Relaxed structures: Mo6NiSe8

In Mo6NiSe8, every Se atom was replaced by S or Te. Each began in the structure of Mo6NiSe8, and the atoms and the lattice relaxed within its symmetry.

Mo6NiTe8 (R-3), held on the lattice of Mo6NiSe8, relaxed in PBEsol (VASP):
{"group": "R-3", "cell": {"a": 9.527, "c": 10.838}, "sites": [["Mo", "18f", 0.0283, 0.8514, 0.3972], ["Ni", "3a", 0, 0, 0], ["Te", "6c", 0, 0, 0.2091], ["Te", "18f", 0.022, 0.3927, 0.7452]]}
